Relaxed structures: Si4Ge3Sn

In Si4Ge3Sn, every Si atom was replaced by Ti, Ta or Pb. Each began in the structure of Si4Ge3Sn, and the atoms and the lattice relaxed within its symmetry.

Si4Ge3Sn (Pmm2), relaxed in LAK (VASP):
{"group": "Pmm2", "cell": {"a": 4.037, "b": 4.044, "c": 11.526}, "sites": [["Ge", "1a", 0, 0, 0.5168], ["Ge", "1c", 0.5, 0, 0.6429], ["Ge", "1d", 0.5, 0.5, 0.2266], ["Si", "1a", 0, 0, 0.9929], ["Si", "1b", 0, 0.5, 0.8778], ["Si", "1c", 0.5, 0, 0.1073], ["Si", "1d", 0.5, 0.5, 0.7635], ["Sn", "1b", 0, 0.5, 0.3722]]}

Si4Ge3Sn (Pmm2), relaxed in PBEsol (SIESTA):
{"group": "Pmm2", "cell": {"a": 4.021, "b": 4.024, "c": 11.405}, "sites": [["Ge", "1a", 0, 0, 0.5162], ["Ge", "1c", 0.5, 0, 0.6421], ["Ge", "1d", 0.5, 0.5, 0.2276], ["Si", "1a", 0, 0, 0.9933], ["Si", "1b", 0, 0.5, 0.8776], ["Si", "1c", 0.5, 0, 0.1084], ["Si", "1d", 0.5, 0.5, 0.7626], ["Sn", "1b", 0, 0.5, 0.3723]]}

Pb4Ge3Sn (Pmm2), unstable to distortion according to a learned potential, relaxed in LAK (VASP):
{"group": "Pmm2", "cell": {"a": 4.492, "b": 4.654, "c": 13.868}, "sites": [["Ge", "1a", 0, 0, 0.4976], ["Ge", "1c", 0.5, 0, 0.5966], ["Ge", "1d", 0.5, 0.5, 0.2749], ["Pb", "1a", 0, 0, 0.0053], ["Pb", "1b", 0, 0.5, 0.8659], ["Pb", "1c", 0.5, 0, 0.1574], ["Pb", "1d", 0.5, 0.5, 0.7146], ["Sn", "1b", 0, 0.5, 0.3877]]}

Pb4Ge3Sn (Pmm2), unstable to distortion according to a learned potential, relaxed in PBEsol (SIESTA):
{"group": "Pmm2", "cell": {"a": 4.387, "b": 4.549, "c": 13.507}, "sites": [["Ge", "1a", 0, 0, 0.4982], ["Ge", "1c", 0.5, 0, 0.5981], ["Ge", "1d", 0.5, 0.5, 0.273], ["Pb", "1a", 0, 0, 0.0053], ["Pb", "1b", 0, 0.5, 0.8659], ["Pb", "1c", 0.5, 0, 0.156], ["Pb", "1d", 0.5, 0.5, 0.7159], ["Sn", "1b", 0, 0.5, 0.3876]]}
